Relaxed structures: VCrIr6

One point defect at a time was put into VCrIr6: Ir vacancy (site 1 of 2); V-on-Ir antisite (site 1 of 2). The perfect cell has 24 atoms. Its lattice was held, and the atoms relaxed.

VCrIr6 (P-6m2), relaxed in r2SCAN:
{"group": "P-6m2", "cell": {"a": 5.41, "c": 4.302}, "sites": [["Cr", "1d", "1/3", "2/3", 0.5], ["Ir", "3j", 0.0064, 0.5032, 0], ["Ir", "3k", 0.3323, 0.1662, 0.5], ["V", "1a", 0, 0, 0]]}

VCrIr6 (P-6m2), relaxed in PBEsol:
{"group": "P-6m2", "cell": {"a": 5.388, "c": 4.287}, "sites": [["Cr", "1d", "1/3", "2/3", 0.5], ["Ir", "3j", 0.0061, 0.503, 0], ["Ir", "3k", 0.3321, 0.1661, 0.5], ["V", "1a", 0, 0, 0]]}

A neutral Ir vacancy (site 1 of 2) in VCrIr6 (P-6m2), 24-atom cell, relaxed in r2SCAN:
23
Lattice="2.7049 -4.685 -4.3017 -5.4098 0 -4.3017 2.7049 4.685 -4.3017" pbc="T T T"
Ir -1.349 0.779 -10.754
Ir -0.031 -1.56 -10.743
V -2.681 -4.646 -8.599
Ir -2.686 -0.047 -8.61
V -0.022 -0.04 -8.607
Ir 2.713 -0.032 -8.597
Ir -1.32 2.351 -8.61
Ir -1.369 -3.878 -6.464
Ir 1.349 -3.886 -6.465
Cr -2.662 -1.587 -6.462
Ir -0.042 -1.564 -6.471
Ir 1.335 0.774 -6.452
Cr -0.001 3.124 -6.453
Cr 2.749 -1.586 -6.443
Ir -1.37 0.775 -6.44
Ir -1.371 -2.327 -4.304
Ir 1.402 -2.335 -4.295
Ir -2.704 -0.018 -4.298
V 0 0 -4.302
Ir -1.336 2.351 -4.306
Ir 1.33 2.351 -4.3
Ir -0.002 -1.543 -2.152
Ir 1.333 0.819 -2.133

A neutral Ir vacancy (site 1 of 2) in VCrIr6 (P-6m2), 24-atom cell, relaxed in PBEsol:
23
Lattice="2.694 -4.6662 -4.2866 -5.388 0 -4.2866 2.694 4.6662 -4.2866" pbc="T T T"
Ir -0.031 -1.555 -10.706
Ir -1.341 0.774 -10.717
V -2.673 -4.633 -8.57
Ir -2.677 -0.045 -8.579
V -0.018 -0.035 -8.577
Ir 2.702 -0.03 -8.568
Ir -1.317 2.342 -8.579
Ir -1.363 -3.862 -6.44
Ir 1.347 -3.872 -6.441
Cr -2.656 -1.578 -6.436
Ir -0.039 -1.559 -6.447
Cr 2.732 -1.577 -6.424
Ir -1.361 0.77 -6.419
Ir 1.331 0.771 -6.43
Cr -0.001 3.111 -6.43
Ir -1.367 -2.317 -4.29
Ir 1.395 -2.325 -4.281
Ir -2.695 -0.015 -4.283
V 0.004 -0.002 -4.287
Ir -1.334 2.341 -4.291
Ir 1.323 2.342 -4.284
Ir -0.002 -1.538 -2.143
Ir 1.331 0.813 -2.126

A neutral V-on-Ir antisite (site 1 of 2) in VCrIr6 (P-6m2), 24-atom cell, relaxed in r2SCAN:
24
Lattice="2.7049 -4.685 -4.3017 -5.4098 0 -4.3017 2.7049 4.685 -4.3017" pbc="T T T"
Ir -1.351 0.78 -10.754
Ir -0.025 -1.55 -10.712
V -1.378 -2.328 -8.603
Ir -2.663 -0.048 -8.6
V -0.011 0.012 -8.591
Ir 2.71 -0.021 -8.61
Ir -1.332 2.348 -8.596
Ir 1.32 2.338 -8.621
Ir -1.375 -3.888 -6.495
Ir -0.019 -1.556 -6.477
Cr 2.716 -1.563 -6.456
Cr -0.002 3.125 -6.453
Cr -2.698 -1.571 -6.449
Ir -4.072 0.794 -6.428
Ir -1.356 0.779 -6.442
Ir 1.355 0.775 -6.436
V 2.689 -4.682 -4.314
Ir 1.415 -2.355 -4.305
Ir -2.7 -0.034 -4.3
V -0.01 0.006 -4.302
Ir -1.32 2.356 -4.304
Ir 1.34 2.373 -4.284
Ir 0.006 -1.561 -2.167
Ir -1.353 0.785 -2.161

A neutral V-on-Ir antisite (site 1 of 2) in VCrIr6 (P-6m2), 24-atom cell, relaxed in PBEsol:
24
Lattice="2.694 -4.6662 -4.2866 -5.388 0 -4.2866 2.694 4.6662 -4.2866" pbc="T T T"
Ir -0.025 -1.543 -10.678
Ir -1.344 0.776 -10.717
V -1.366 -2.322 -8.573
Ir -2.654 -0.048 -8.57
V -0.009 0.011 -8.563
Ir 2.7 -0.02 -8.58
Ir -1.327 2.338 -8.567
Ir 1.317 2.33 -8.589
Ir -1.37 -3.873 -6.468
Ir -0.019 -1.55 -6.454
Cr -2.691 -1.561 -6.42
Cr 2.7 -1.555 -6.44
Ir -4.055 0.792 -6.406
Ir -1.35 0.775 -6.42
Ir 1.349 0.771 -6.416
Cr -0.002 3.112 -6.43
V 2.68 -4.664 -4.297
Ir 1.409 -2.344 -4.29
Ir -2.692 -0.031 -4.285
V -0.008 0.004 -4.287
Ir -1.319 2.347 -4.288
Ir 1.334 2.361 -4.271
Ir 0.007 -1.553 -2.157
Ir -1.346 0.781 -2.154
